Relaxed structures: MgSn5O6

In MgSn5O6, a fraction x of the Sn atoms was replaced by Ge. Every composition used one cell of 12 atoms with 5 of these sites, and the atoms and the lattice relaxed.

MgSn5O6 (Pmm2), relaxed in r2SCAN+rVV10:
{"group": "Pmm2", "cell": {"a": 3.778, "b": 11.408, "c": 4.766}, "sites": [["Mg", "1b", 0, 0.5, 0.1332], ["O", "1a", 0, 0, 0.0084], ["O", "1d", 0.5, 0.5, 0.0099], ["O", "2g", 0, 0.331, 0.0109], ["O", "2h", 0.5, 0.1671, 0.0054], ["Sn", "1c", 0.5, 0, 0.7655], ["Sn", "2g", 0, 0.167, 0.2486], ["Sn", "2h", 0.5, 0.3332, 0.7766]]}

MgSn4GeO6 (Pmm2), relaxed in rVV10:
{"group": "Pmm2", "cell": {"a": 3.882, "b": 11.451, "c": 4.849}, "sites": [["Ge", "1c", 0.5, 0, 0.7983], ["Mg", "1b", 0, 0.5, 0.1054], ["O", "1a", 0, 0, 0.9922], ["O", "1d", 0.5, 0.5, 0.9985], ["O", "2g", 0, 0.3279, 0.0114], ["O", "2h", 0.5, 0.1577, 0.0137], ["Sn", "2g", 0, 0.1617, 0.2544], ["Sn", "2h", 0.5, 0.3257, 0.7733]]}

MgSn2Ge3O6 (Pmm2), unstable to distortion according to a learned potential, relaxed in rVV10:
{"group": "Pmm2", "cell": {"a": 3.566, "b": 12.002, "c": 4.687}, "sites": [["Ge", "1c", 0.5, 0, 0.8151], ["Ge", "2h", 0.5, 0.3207, 0.7878], ["Mg", "1b", 0, 0.5, 0.0516], ["O", "1a", 0, 0, 0.0455], ["O", "1d", 0.5, 0.5, 0.8817], ["O", "2g", 0, 0.3333, 0.0298], ["O", "2h", 0.5, 0.1652, 0.0036], ["Sn", "2g", 0, 0.1689, 0.2818]]}

MgSnGe4O6 (Pmm2), unstable to distortion according to a learned potential, relaxed in rVV10:
{"group": "Pmm2", "cell": {"a": 4.065, "b": 10.161, "c": 4.682}, "sites": [["Ge", "2g", 0, 0.1685, 0.2209], ["Ge", "2h", 0.5, 0.3347, 0.8029], ["Mg", "1b", 0, 0.5, 0.1465], ["O", "1a", 0, 0, 0.9781], ["O", "1d", 0.5, 0.5, 0.0717], ["O", "2g", 0, 0.3242, 0.9668], ["O", "2h", 0.5, 0.174, 0.0397], ["Sn", "1c", 0.5, 0, 0.7433]]}

MgGe5O6 (Pmm2), unstable to distortion according to a learned potential, relaxed in rVV10:
{"group": "Pmm2", "cell": {"a": 4.06, "b": 9.969, "c": 4.614}, "sites": [["Ge", "1c", 0.5, 0, 0.7761], ["Ge", "2g", 0, 0.1634, 0.226], ["Ge", "2h", 0.5, 0.3295, 0.7954], ["Mg", "1b", 0, 0.5, 0.1418], ["O", "1a", 0, 0, 0.9646], ["O", "1d", 0.5, 0.5, 0.0659], ["O", "2g", 0, 0.3202, 0.9644], ["O", "2h", 0.5, 0.1641, 0.04]]}
